Trigonal ZnSnO3 from first principles

This crystal was derived from ZnSiO3 (R3m; itself made from Al2O3 by substitution) by replacing Si by Sn.

We optimised the atoms and lattice with plane-wave PBE+D3(BJ) in VASP, keeping the symmetry. We then ran r2SCAN+rVV10 (VASP) on the result. For comparison we relaxed it with the machine-learned potential MACE-MPA-0+D3(BJ).

Computing times, on virtual CPUs of a shared server
Method | k-points | One run
PBE+D3(BJ) (VASP) | 13×13×13 | 3.6 min on 1 CPU
r2SCAN+rVV10 (VASP) | 13×13×13 | 19 min on 2 CPUs
MACE-MPA-0+D3(BJ) | n/a | under 1 s on 1 CPU
One run is the wall time to compute the 5-atom cell from scratch, at fixed geometry with those k-points, plus any analysis of its bands, orbitals and charges, which differs between methods.

The cell's proportions changed by 42% as it relaxed.

The crystal is trigonal (R3m). Its primitive cell in POSCAR format:
ZnSnO3
1.0
3.4142 0 0
-1.7071 -2.9568 0
0 1.9712 -5.9859
O Sn Zn
3 1 1
Direct
0.0477 0.0953 0.143
0.5741 0.1481 0.7222
0.812 0.624 0.4361
0.1797 0.3594 0.5391
0.6896 0.3791 0.0687

Zn has 5 O at 2.02 to 2.20 Å; Sn has 7 O at 2.07 to 2.37 Å.

At 0 K, MACE-MPA-0+D3(BJ) finds no imaginary vibration in a supercell of 20 atoms.

Property | Method and value
Band gap (eV) | PBE+D3(BJ) gives 0.00, r2SCAN+rVV10 gives 0.19
Formation energy (eV/atom) | PBE+D3(BJ) gives −1.450, MACE-MPA-0+D3(BJ) gives −1.610
Volume per atom (Å³) | PBE+D3(BJ) gives 12.09, MACE-MPA-0+D3(BJ) gives 12.08
Bulk modulus (GPa) | MACE-MPA-0+D3(BJ) gives 163

It has no band gap in PBE+D3(BJ).

A sample of this composition has been made, with a cell that fits R3c (quoted by Fan et al., 2014).